Monoclinic Ni2Al4SO7 from first principles

This crystal was built from NiAl2O4 (Imma) by replacing 12.5% of the O by S in an ordered pattern.

Method
The geometry is from r2SCAN (VASP, 520 eV cutoff) under symmetry constraints. Single-point runs followed with the hybrid HSE06 (VASP).

Computing times, on virtual CPUs of a shared Intel Xeon server
Method | k-points | One run
r2SCAN (VASP) | 7×7×7 | not given
r2SCAN (GPAW) | 7×7×7 | 2.1 h on 8 CPUs
MS-PBEl (VASP) | 7×7×7 | not given
HSE06 (VASP) | 4×4×4 | not given
PBEsol+DMFT (w2dynamics) | 8×8×8 | not given
One run is the wall time to compute the 14-atom cell from scratch, at fixed geometry with those k-points, plus any analysis of its bands, orbitals and charges, which differs between methods. DMFT's k-points and times are for primitive cells, which can have fewer atoms, and one run covers its bands and all the iterations of its loop.

The formation energy's elemental references include the S8 molecule. The spins were started parallel, and another order may lie lower.

Structure
The crystal is monoclinic (Cm). Its primitive cell in extended XYZ format, in Å:
14
Lattice="-2.8735 2.9189 4.0897 2.8735 -3.0438 4.1788 2.8735 3.0438 -4.1788" pbc="T T T"
S 2.873 -0.061 2.017
O 0 2.852 1.963
O 0 -0.077 6.383
O 0 -0.015 1.92
O 1.327 4.43 -0.075
O 1.548 -1.491 4.176
O 1.546 1.387 4.104
O 1.326 1.552 -0.003
Al 0 2.95 0.086
Al 0 5.933 -0.071
Al 2.873 1.756 0.9
Al 0 1.411 3.047
Ni 1.362 4.374 2.023
Ni -1.362 4.374 2.023

Stability
At 0 K, the machine-learned potential PET-OMat-S finds no imaginary vibration at the zone centre. Its r2SCAN energy of mixing from NiAl2O4 and NiAl2S4 in the Imma structure is +141 meV/atom.

Properties
Property | Method and value
Band gap (eV) | r2SCAN gives 1.17, HSE06 gives 2.80
Formation energy (eV/atom) | r2SCAN gives −2.392
Spin moment per atom (μB) | r2SCAN gives 0.29, HSE06 gives 0.29
Volume per atom (Å³) | r2SCAN gives 10.12

In r2SCAN the valence edge is mainly S p, Ni d and O p; the conduction edge is mainly Ni d. In GPAW, r2SCAN gives a band gap of 1.33 eV. Local-orbital WC in the program SIESTA disagrees on the band gap, giving 0.00 eV. PBEsol in the program VASP disagrees on the band gap, giving 0.00 eV. The hybrid MN12-SX in the program VASP has no result, as it failed a test of convergence. Dynamical mean-field theory (PBEsol+DMFT in w2dynamics; U = 8.9 eV and J = 0.93 eV on Ni d; a static U of 8 eV on O p and 3 eV on S p) describes the paramagnet at 600 K. Such results depend on U and J, and a gap is typically 0.6 eV off. The paramagnet is an insulator, whose gap is set by a wide band with few states. It has a gap of about 3.1 eV and unscreened d moments of up to 1.8 μB.